Relaxed structures: Cs2AgAuCl6

In Cs2AgAuCl6, every Au atom was replaced by Y, Sb or La. Each began in the structure of Cs2AgAuCl6, and the atoms and the lattice relaxed within its symmetry.

Cs2AgLaCl6 (Fm-3m), held on the lattice of Cs2AgAuCl6, relaxed in PBEsol (VASP):
{"group": "Fm-3m", "cell": {"a": 10.157}, "sites": [["Ag", "4b", 0, 0, 0.5], ["Cl", "24e", 0, 0, 0.257], ["Cs", "8c", 0.25, 0.25, 0.25], ["La", "4a", 0, 0, 0]]}
